Relaxed structures: Sn3Ge4Si5

One point defect at a time was put into Sn3Ge4Si5: Si vacancy (next to 1 Ge and 3 Sn); Ge vacancy (site 3 of 4); Sn vacancy (next to 2 Ge and 2 Si). The perfect cell has 24 atoms. Its lattice was held, and the atoms relaxed.

Sn3Ge4Si5 (Cm), relaxed in PBEsol (our DFT code):
{"group": "Cm", "cell": {"a": 21.269, "b": 4.06, "c": 6.715, "beta": 90.01}, "sites": [["Ge", "2a", 0.1096, 0, 0.0665], ["Ge", "2a", 0.2159, 0, 0.9297], ["Ge", "2a", 0.2192, 0, 0.5607], ["Ge", "2a", 0.3807, 0.5, 0.5715], ["Si", "2a", 0.0639, 0.5, 0.9255], ["Si", "2a", 0.0651, 0.5, 0.5674], ["Si", "2a", 0.1118, 0, 0.4358], ["Si", "2a", 0.2738, 0.5, 0.4563], ["Si", "2a", 0.387, 0.5, 0.9247], ["Sn", "2a", 0.2764, 0.5, 0.0718], ["Sn", "2a", 0.4474, 0, 0.4513], ["Sn", "2a", 0.4489, 0, 0.0388]]}

Sn3Ge4Si5 (Cm), relaxed in LDA (CP2K):
{"group": "Cm", "cell": {"a": 20.955, "b": 4.014, "c": 6.64, "beta": 90.0}, "sites": [["Ge", "2a", 0.11, 0, 0.0658], ["Ge", "2a", 0.2164, 0, 0.9304], ["Ge", "2a", 0.2196, 0, 0.5619], ["Ge", "2a", 0.3815, 0.5, 0.5712], ["Si", "2a", 0.0633, 0.5, 0.9265], ["Si", "2a", 0.0644, 0.5, 0.5673], ["Si", "2a", 0.112, 0, 0.4356], ["Si", "2a", 0.2741, 0.5, 0.4549], ["Si", "2a", 0.3872, 0.5, 0.925], ["Sn", "2a", 0.2762, 0.5, 0.0708], ["Sn", "2a", 0.4468, 0, 0.45], ["Sn", "2a", 0.4483, 0, 0.0407]]}

A neutral Si vacancy (next to 1 Ge and 3 Sn) in Sn3Ge4Si5 (Cm), 24-atom cell, relaxed in r2SCAN (our DFT code):
23
Lattice="-0.0024 -4.0701 -6.7415 0.0024 -4.0701 6.7415 -10.6479 2.035 -0.0039" pbc="T T T"
Ge -2.53 -4.06 -3.888
Si -9.282 -4.058 -3.82
Ge -5.953 -2.057 -3.749
Sn -1.189 -1.958 -3.054
Si -4.753 -4.075 -2.971
Si -8.26 -2.03 -2.93
Sn -4.747 -0.021 -0.519
Ge -8.361 -6.066 -0.441
Ge -8.268 -2.056 -0.427
Sn -4.425 -4.142 -0.302
Sn -1.314 -5.854 -0.22
Sn -1.232 -2.244 -0.198
Ge -6.029 -6.106 0.494
Si -9.39 -4.024 0.513
Ge -5.953 -2.103 0.499
Si -9.314 -0.015 0.507
Si -2.391 0.008 0.497
Ge -2.546 -4.055 2.44
Si -9.289 -4.062 2.928
Ge -5.948 -2.024 2.999
Si -4.748 -4.076 3.605
Sn -1.18 -2.088 3.677
Si -8.266 -2.024 3.804

A neutral Si vacancy (next to 1 Ge and 3 Sn) in Sn3Ge4Si5 (Cm), 24-atom cell, relaxed in PBEsol (our DFT code):
23
Lattice="-0.0006 -4.0603 -6.7153 0.0009 -4.0603 6.7153 -10.6345 2.0305 -0.0013" pbc="T T T"
Ge -2.517 -4.054 -3.866
Si -9.27 -4.051 -3.794
Ge -5.94 -2.05 -3.739
Si -4.742 -4.064 -2.96
Sn -1.189 -1.936 -3.003
Si -8.25 -2.024 -2.917
Sn -4.716 -0.009 -0.544
Ge -8.378 -6.059 -0.439
Ge -8.271 -2.05 -0.426
Sn -4.377 -4.122 -0.306
Sn -1.344 -5.778 -0.159
Sn -1.279 -2.309 -0.139
Ge -6.039 -6.081 0.48
Si -9.392 -4.014 0.519
Ge -5.953 -2.089 0.489
Si -9.325 -0.024 0.515
Si -2.364 0.008 0.491
Ge -2.503 -4.045 2.315
Si -9.283 -4.054 2.926
Ge -5.938 -2.02 2.987
Si -4.7 -4.066 3.55
Sn -1.177 -2.106 3.706
Si -8.258 -2.025 3.792

A neutral Si vacancy (next to 1 Ge and 3 Sn) in Sn3Ge4Si5 (Cm), 24-atom cell, relaxed in LDA (CP2K):
23
Lattice="0 -4.0144 -6.6399 0 -4.0144 6.6399 -10.4777 2.0072 0" pbc="T T T"
Si -9.143 -4.004 -3.754
Ge -2.474 -4.004 -3.828
Ge -5.849 -2.028 -3.697
Sn -1.174 -1.931 -2.985
Si -4.67 -4.019 -2.919
Si -8.126 -2.002 -2.881
Sn -4.669 -0.017 -0.513
Ge -8.238 -5.985 -0.431
Ge -8.136 -2.031 -0.416
Sn -4.326 -4.081 -0.301
Sn -1.315 -5.752 -0.208
Sn -1.24 -2.242 -0.185
Ge -5.931 -6.014 0.481
Si -9.26 -3.968 0.504
Ge -5.85 -2.074 0.49
Si -9.184 -0.021 0.499
Si -2.345 0.008 0.479
Ge -2.478 -3.997 2.375
Si -9.154 -4.008 2.893
Ge -5.849 -1.997 2.953
Si -4.654 -4.02 3.547
Sn -1.165 -2.059 3.645
Si -8.137 -1.999 3.752

A neutral Ge vacancy (site 3 of 4) in Sn3Ge4Si5 (Cm), 24-atom cell, relaxed in r2SCAN (our DFT code):
23
Lattice="-0.0024 -4.0701 -6.7415 0.0024 -4.0701 6.7415 -10.6479 2.035 -0.0039" pbc="T T T"
Ge -5.985 -2.024 -3.965
Ge -2.547 -4.051 -3.947
Si -4.838 -4.031 -3.156
Si -8.255 -2.062 -3.066
Sn -1.096 -2.025 -3.141
Ge -8.32 -6.146 -0.562
Ge -8.096 -2.135 -0.587
Sn -5.044 -3.666 -0.521
Sn -4.863 -0.232 -0.52
Sn -1.165 -6.046 -0.379
Sn -1.035 -2.067 -0.348
Ge -6.016 -6.069 0.303
Si -9.272 -4.077 0.378
Si -2.555 -4.004 0.397
Si -9.167 -0.105 0.386
Si -2.421 -0.018 0.413
Si -9.237 -4.085 2.785
Ge -2.558 -4.077 2.783
Ge -5.913 -2.022 2.841
Si -9.24 -0.038 2.792
Si -4.835 -4.08 3.586
Sn -1.119 -2.036 3.584
Si -8.216 -2.06 3.678

A neutral Ge vacancy (site 3 of 4) in Sn3Ge4Si5 (Cm), 24-atom cell, relaxed in PBEsol (our DFT code):
23
Lattice="-0.0006 -4.0603 -6.7153 0.0009 -4.0603 6.7153 -10.6345 2.0305 -0.0013" pbc="T T T"
Ge -2.564 -4.036 -3.922
Ge -5.969 -2.015 -3.946
Si -4.855 -4.031 -3.127
Sn -1.081 -2.019 -3.124
Si -8.232 -2.06 -3.037
Ge -8.304 -6.136 -0.571
Ge -8.024 -2.145 -0.561
Sn -5.097 -3.59 -0.495
Sn -4.884 -0.267 -0.497
Sn -1.161 -6.025 -0.368
Sn -1.013 -2.073 -0.329
Ge -5.994 -6.047 0.296
Si -9.253 -4.074 0.381
Si -2.589 -3.987 0.388
Si -9.124 -0.115 0.391
Si -2.427 -0.027 0.409
Ge -5.911 -2.013 2.713
Si -9.214 -4.084 2.781
Ge -2.575 -4.069 2.778
Si -9.216 -0.037 2.79
Si -4.853 -4.052 3.584
Sn -1.108 -2.029 3.565
Si -8.191 -2.06 3.652

A neutral Ge vacancy (site 3 of 4) in Sn3Ge4Si5 (Cm), 24-atom cell, relaxed in LDA (CP2K):
23
Lattice="0 -4.0144 -6.6399 0 -4.0144 6.6399 -10.4777 2.0072 0" pbc="T T T"
Ge -2.505 -3.993 -3.88
Ge -5.878 -1.994 -3.905
Si -4.77 -3.983 -3.095
Sn -1.078 -1.998 -3.085
Si -8.112 -2.031 -3.002
Ge -8.181 -6.061 -0.557
Ge -7.916 -2.108 -0.554
Sn -4.983 -3.603 -0.501
Sn -4.812 -0.252 -0.497
Sn -1.153 -5.964 -0.38
Sn -1.015 -2.044 -0.346
Ge -5.912 -5.986 0.3
Si -9.126 -4.02 0.372
Si -2.525 -3.947 0.389
Si -9.012 -0.103 0.385
Si -2.391 -0.025 0.4
Ge -5.819 -1.991 2.711
Si -9.094 -4.031 2.753
Ge -2.519 -4.022 2.753
Si -9.097 -0.032 2.763
Si -4.771 -4.012 3.547
Sn -1.106 -2.006 3.537
Si -8.075 -2.032 3.617

A neutral Sn vacancy (next to 2 Ge and 2 Si) in Sn3Ge4Si5 (Cm), 24-atom cell, relaxed in r2SCAN (our DFT code):
23
Lattice="-0.0024 -4.0701 -6.7415 0.0024 -4.0701 6.7415 -10.6479 2.035 -0.0039" pbc="T T T"
Ge -2.283 -4.07 -4.257
Si -9.183 -4.08 -3.758
Ge -5.83 -2.068 -3.775
Si -4.552 -4.08 -3.192
Sn -1.061 -6.058 -2.905
Sn -1.041 -2.083 -2.911
Si -8.149 -2.044 -2.912
Sn -4.577 -4.08 -0.545
Si -4.853 -0.032 -0.497
Ge -8.173 -6.112 -0.397
Ge -8.26 -2.009 -0.413
Sn -1.128 -6.312 -0.031
Sn -1.183 -1.778 -0.028
Ge -5.828 -6.194 0.436
Ge -5.876 -1.98 0.428
Si -9.204 -4.08 0.573
Si -9.248 0.037 0.567
Si -2.294 -4.06 0.659
Si -9.147 -4.051 2.985
Ge -2.464 -4.076 3.027
Ge -5.815 -2.023 2.959
Si -4.753 -4.082 3.847
Si -8.114 -2.018 3.837

A neutral Sn vacancy (next to 2 Ge and 2 Si) in Sn3Ge4Si5 (Cm), 24-atom cell, relaxed in PBEsol (our DFT code):
23
Lattice="-0.0006 -4.0603 -6.7153 0.0009 -4.0603 6.7153 -10.6345 2.0305 -0.0013" pbc="T T T"
Ge -2.323 -4.06 -4.425
Si -9.176 -4.063 -3.735
Ge -5.818 -2.044 -3.736
Si -4.538 -4.066 -3.2
Sn -1.079 -5.992 -2.912
Sn -1.06 -2.13 -2.921
Si -8.139 -2.036 -2.892
Sn -4.56 -4.059 -0.555
Ge -8.161 -6.099 -0.388
Ge -8.248 -2.006 -0.402
Si -4.749 -0.019 -0.414
Sn -1.156 -6.328 -0.027
Sn -1.182 -1.79 -0.035
Ge -5.86 -1.967 0.44
Ge -5.812 -6.163 0.451
Si -9.202 -4.075 0.571
Si -9.233 0.036 0.572
Si -2.29 -4.06 0.663
Ge -2.461 -4.065 3.032
Si -9.146 -4.047 2.978
Ge -5.811 -2.026 2.968
Si -8.119 -2.015 3.831
Si -4.734 -4.066 3.888

A neutral Sn vacancy (next to 2 Ge and 2 Si) in Sn3Ge4Si5 (Cm), 24-atom cell, relaxed in LDA (CP2K):
23
Lattice="0 -4.0144 -6.6399 0 -4.0144 6.6399 -10.4777 2.0072 0" pbc="T T T"
Ge -2.267 -4.011 -4.257
Si -9.05 -4.021 -3.693
Ge -5.732 -2.028 -3.704
Si -4.483 -4.023 -3.135
Sn -1.06 -5.958 -2.871
Sn -1.04 -2.068 -2.878
Si -8.021 -2.013 -2.86
Sn -4.513 -4.024 -0.529
Ge -8.035 -6.034 -0.382
Ge -8.126 -1.978 -0.398
Si -4.671 -0.033 -0.429
Sn -1.127 -6.235 -0.054
Sn -1.181 -1.756 -0.058
Ge -5.721 -6.111 0.443
Ge -5.773 -1.95 0.434
Si -9.068 -4.028 0.559
Si -2.257 -4.006 0.631
Si -9.118 0.039 0.557
Si -9.02 -3.997 2.946
Ge -5.722 -2.004 2.927
Ge -2.412 -4.018 2.975
Si -4.659 -4.025 3.823
Si -7.993 -1.992 3.789
